Orthorhombic La6GeBi2 from first principles

La6GeBi2 was derived from La6GeSb2 (Amm2) by replacing Sb by Bi.

Our DFT code relaxed the cell in r2SCAN, with our DFT code's soft PAW datasets, plane waves to 500 eV, Gaussian smearing of 0.1 eV. That geometry also served for the hybrid HSE06 (our DFT code). A copy was also relaxed with PBEsol (our DFT code) and r2SCAN+D3(BJ) (VASP).

Computing times, on virtual CPUs of a shared AMD EPYC server
Method | k-points | One run
r2SCAN (our DFT code) | 7×4×4 | 2.1 min on 1 CPU
r2SCAN (VASP) | 7×4×4 | not given
PBEsol (our DFT code) | 7×4×4 | 86 s on 1 CPU
r2SCAN+D3(BJ) (VASP) | 7×4×4 | not given
mBEEF (VASP) | 7×4×4 | not given
HSE06 (our DFT code) | 7×4×4 | 5 min on 6 CPUs
One run is the wall time to compute the 9-atom cell from scratch, at fixed geometry with those k-points, plus any analysis of its bands, orbitals and charges, which differs between methods.

HSE06 tends to make a metal's bands too wide and its moments too large, so a GGA is often nearer to measurement. The density of states is a broadened average over interpolated bands, and can be 20% or more from the value at the Fermi level itself.

Orthorhombic, Amm2 (No. 38), with a = 4.551 Å, b = 15.133 Å, c = 8.623 Å
Ge 2a (0, 0, 0.507)
Bi 4e (1/2, 0.1850, 0.058)
La 2a (0, 0, 0.996), 2b (1/2, 0, 0.264), 4d (0, 0.1961, 0.355), 4e (1/2, 0.4012, 0.189)

Method | Formation energy (eV/atom) | Volume per atom (Å³) | Density of states at E_F (states/eV per atom)
r2SCAN | −0.824 | 32.99 | 1.04
HSE06 | n/a | n/a | 0.90
PBEsol | −0.718 | 31.29 | 1.14
r2SCAN+D3(BJ) | −0.836 | 32.33 | 1.03

It has no band gap in r2SCAN, and the states at the Fermi level are mainly La d. It has none in HSE06 either. PBEsol+D3(BJ) in the program GPAW has no result, as it didn't converge within the allowed steps.

The machine-learned potential SevenNet-0 relaxes the crystal into a higher symmetry, or very nearly so.